Trigonal RuPt2AgRh4 from first principles

This crystal was derived from RuNi2AgCu4 (R-3m; itself made from RuNiAl2 by substitution) by replacing Ni by Pt, then replacing Cu by Rh.

Method
We optimised the atoms and lattice with plane-wave r2SCAN in VASP, keeping the symmetry. We then ran GAM (VASP) on the result. For comparison we relaxed it with PBEsol (VASP) and the machine-learned potential MACE-MPA-0.

Computing times, on virtual CPUs of a shared Intel Xeon server
Method | k-points | One run
r2SCAN (VASP) | 10×10×10 | not given
PBEsol (VASP) | 10×10×10 | not given
GAM (VASP) | 10×10×10 | not given
MACE-MPA-0 | n/a | under 1 s on 1 CPU
PBEsol+DMFT (w2dynamics) | 10×10×10 | 13 min on 16 CPUs
One run is the wall time to compute the 8-atom cell from scratch, at fixed geometry with those k-points, plus any analysis of its bands, orbitals and charges, which differs between methods. DMFT's k-points and times are for primitive cells, which can have fewer atoms, and one run covers its bands and all the iterations of its loop.

A machine-learned potential finds that this structure, once disturbed, distorts and gains at least 228 meV per atom. r2SCAN tends to overstate a metal's moments. GAM is a nonseparable gradient functional of the Minnesota family, made for molecules, including those with transition metals. The density of states is a broadened average over interpolated bands, and can be 20% or more from the value at the Fermi level itself. The spins were started parallel, and another order may lie lower.

Properties
Property | Method and value
Formation energy (eV/atom) | r2SCAN gives 0.290, PBEsol gives 0.356, MACE-MPA-0 gives 0.316
Spin moment per atom (μB) | r2SCAN gives 0.62, PBEsol gives 0.37, GAM gives 0.68
Volume per atom (Å³) | r2SCAN gives 15.00, PBEsol gives 14.52, MACE-MPA-0 gives 15.52
Density of states at E_F (states/eV per atom) | r2SCAN gives 1.07, PBEsol gives 1.37, GAM gives 1.26

It has no band gap in r2SCAN, and the states at the Fermi level are mainly Rh d and Pt d. Dynamical mean-field theory (PBEsol+DMFT in w2dynamics; U = 4.5 eV and J = 0.67 eV on Rh d; U = 4.7 eV and J = 0.62 eV on Ru d) describes the paramagnet at 600 K. Such results depend on U and J. The paramagnet is a bad metal, in which d electrons of Ru scatter too strongly to form quasiparticles, so it has no mass enhancement. It has unscreened d moments of up to 1.1 μB.

Stability
At 0 K, MACE-MPA-0 finds it unstable against strain. In r2SCAN it is unstable against its elements.

Structure
The crystal is trigonal, R-3m (No. 166, hexagonal axes), with a = 4.386 Å, c = 21.609 Å. Its sites are Pt 6c (0, 0, 0.2521); Rh 6c (0, 0, 0.3786), 6c (0, 0, 0.1291); Ru 3b (0, 0, 1/2); Ag 3a (0, 0, 0).